Relaxed structures: Zr4Nb2C3N3

The Zr and Nb atoms of Zr4Nb2C3N3 were arranged in different patterns on the sites that they share. All patterns used one cell of 12 atoms with 6 of these sites, and the atoms and the lattice relaxed.

Zr4Nb2C3N3 (P-3m1), P-3m1 order with 33% unlike pairs, relaxed in PBEsol (Quantum ESPRESSO):
{"group": "P-3m1", "cell": {"a": 3.211, "c": 15.751}, "sites": [["C", "1b", 0, 0, 0.5], ["C", "2d", "1/3", "2/3", 0.1711], ["N", "1a", 0, 0, 0], ["N", "2d", "1/3", "2/3", 0.6706], ["Nb", "2c", 0, 0, 0.248], ["Zr", "2d", "1/3", "2/3", 0.4155], ["Zr", "2d", "1/3", "2/3", 0.9129]]}

Zr4Nb2C3N3 (P-3m1), P-3m1 order with 17% unlike pairs, relaxed in PBEsol (Quantum ESPRESSO):
{"group": "P-3m1", "cell": {"a": 3.217, "c": 15.734}, "sites": [["C", "1b", 0, 0, 0.5], ["C", "2d", "1/3", "2/3", 0.1712], ["N", "1a", 0, 0, 0], ["N", "2d", "1/3", "2/3", 0.6584], ["Nb", "2d", "1/3", "2/3", 0.4248], ["Zr", "2c", 0, 0, 0.2551], ["Zr", "2d", "1/3", "2/3", 0.9137]]}
